Relaxed structures: Sc3Al2N5

The amount of Hf in Sc3Al2N5 was varied, by putting it in place of one Sc atom (site 1 of 2) in cells of 30 and 20 atoms. In each cell the atoms and the lattice relaxed.

Hf substituting for Sc (site 1 of 2) in Sc3Al2N5 (R-3m), 11.1% Hf, relaxed in PBE (VASP):
30
Lattice="0 5.3437 -0.0004 -4.6282 2.6718 -0.0002 0 -1.7822 12.5207" pbc="T T T"
N -0.018 0.012 0.016
N -1.543 2.648 0.015
N -3.067 5.355 0.015
Hf -1.543 0.889 1.308
Sc -3.085 3.562 1.316
Sc 0 3.562 1.316
N -3.07 1.773 2.655
N -0.015 1.773 2.655
N -1.543 4.472 2.656
Al -4.622 2.668 3.815
Al -1.543 2.678 3.815
Al -3.091 5.34 3.815
N -1.543 0.89 4.929
N -3.086 3.562 4.915
N 0 3.562 4.915
Sc -3.083 1.78 6.273
Sc -0.002 1.78 6.273
Sc -1.543 4.455 6.27
N 0 -0.001 7.585
N -1.543 2.672 7.585
N -3.085 5.343 7.585
Al -1.543 0.887 8.731
Al -3.083 3.563 8.73
Al -0.002 3.563 8.73
N -3.086 1.78 9.85
N 0 1.78 9.85
N -1.543 4.452 9.852
Sc -4.623 2.675 11.183
Sc -1.543 2.666 11.183
Sc -3.091 5.347 11.183

Hf substituting for Sc (site 1 of 2) in Sc3Al2N5 (R-3m), 16.7% Hf, relaxed in PBE (VASP):
20
Lattice="1.5428 -2.6722 0 1.5428 2.6722 0 0 1.7815 25.0964" pbc="T T T"
N 0 0 0.007
Hf 1.543 0.891 1.295
N 1.543 -0.891 2.654
Al 1.543 2.672 3.886
N 1.543 0.891 4.919
Sc 1.543 -0.891 6.342
N 1.543 2.672 7.595
Al 1.543 0.891 8.804
N 1.543 -0.891 9.863
Sc 1.543 2.672 11.252
N 1.543 0.891 12.549
Sc 1.543 -0.891 13.877
N 1.543 2.672 15.224
Al 1.543 0.891 16.33
N 1.543 -0.891 17.492
Sc 1.543 2.672 18.791
N 1.543 0.891 20.152
Al 1.543 -0.891 21.251
N 1.543 2.672 22.418
Sc 1.543 0.891 23.715
